Relaxed structures: Sc2NiZn

In Sc2NiZn, a fraction x of the Ni atoms was replaced by Pd. Every composition used one cell of 12 atoms with 3 of these sites, and the atoms and the lattice relaxed.

Sc2NiZn (Cmmm), relaxed in r2SCAN (our DFT code):
{"group": "Cmmm", "cell": {"a": 4.542, "b": 4.543, "c": 6.596}, "sites": [["Ni", "2b", 0, 0.5, 0], ["Sc", "4k", 0, 0, 0.2321], ["Zn", "2c", 0, 0.5, 0.5]]}

Sc2NiZn (Cmmm), relaxed in PBEsol (our DFT code):
{"group": "Cmmm", "cell": {"a": 4.508, "b": 4.511, "c": 6.525}, "sites": [["Ni", "2b", 0, 0.5, 0], ["Sc", "4k", 0, 0, 0.2324], ["Zn", "2c", 0, 0.5, 0.5]]}

Sc2NiZn (Cmmm), relaxed in SOGGA11 (VASP):
{"group": "Cmmm", "cell": {"a": 4.671, "b": 4.674, "c": 6.776}, "sites": [["Ni", "2b", 0, 0.5, 0], ["Sc", "4k", 0, 0, 0.2321], ["Zn", "2c", 0, 0.5, 0.5]]}

Sc2NiZn (Cmmm), relaxed in HSE06 (our DFT code):
{"group": "Cmmm", "cell": {"a": 4.555, "b": 4.557, "c": 6.66}, "sites": [["Ni", "2b", 0, 0.5, 0], ["Sc", "4k", 0, 0, 0.2298], ["Zn", "2c", 0, 0.5, 0.5]]}

Sc6Ni2PdZn3 (Cmmm), relaxed in r2SCAN (our DFT code):
{"group": "Cmmm", "cell": {"a": 4.606, "b": 13.819, "c": 6.566}, "sites": [["Ni", "4i", 0, 0.1667, 0], ["Pd", "2b", 0, 0.5, 0], ["Sc", "4k", 0, 0, 0.2398], ["Sc", "8n", 0, 0.3299, 0.2367], ["Zn", "2c", 0, 0.5, 0.5], ["Zn", "4j", 0, 0.1652, 0.5]]}

Sc6Ni2PdZn3 (Cmmm), relaxed in SOGGA11 (VASP):
{"group": "Cmmm", "cell": {"a": 4.713, "b": 14.146, "c": 6.753}, "sites": [["Ni", "4i", 0, 0.1671, 0], ["Pd", "2b", 0, 0.5, 0], ["Sc", "4k", 0, 0, 0.2372], ["Sc", "8n", 0, 0.3312, 0.235], ["Zn", "2c", 0, 0.5, 0.5], ["Zn", "4j", 0, 0.1658, 0.5]]}

Sc6Ni2PdZn3 (Cmmm), relaxed in HSE06 (our DFT code):
{"group": "Cmmm", "cell": {"a": 4.615, "b": 13.84, "c": 6.646}, "sites": [["Ni", "4i", 0, 0.1662, 0], ["Pd", "2b", 0, 0.5, 0], ["Sc", "4k", 0, 0, 0.2374], ["Sc", "8n", 0, 0.33, 0.2342], ["Zn", "2c", 0, 0.5, 0.5], ["Zn", "4j", 0, 0.1654, 0.5]]}

Sc6NiPd2Zn3 (Cmmm), relaxed in r2SCAN (our DFT code):
{"group": "Cmmm", "cell": {"a": 4.656, "b": 13.966, "c": 6.567}, "sites": [["Ni", "2b", 0, 0.5, 0], ["Pd", "4i", 0, 0.1672, 0], ["Sc", "4k", 0, 0, 0.2406], ["Sc", "8n", 0, 0.3367, 0.2428], ["Zn", "2c", 0, 0.5, 0.5], ["Zn", "4j", 0, 0.1684, 0.5]]}

Sc2PdZn (P4/mmm), relaxed in r2SCAN (our DFT code):
{"group": "P4/mmm", "cell": {"a": 3.324, "c": 6.571}, "sites": [["Pd", "1c", 0.5, 0.5, 0], ["Sc", "2g", 0, 0, 0.246], ["Zn", "1d", 0.5, 0.5, 0.5]]}

Sc2PdZn (P4/mmm), relaxed in SOGGA11 (VASP):
{"group": "P4/mmm", "cell": {"a": 3.385, "c": 6.721}, "sites": [["Pd", "1c", 0.5, 0.5, 0], ["Sc", "2g", 0, 0, 0.2415], ["Zn", "1d", 0.5, 0.5, 0.5]]}
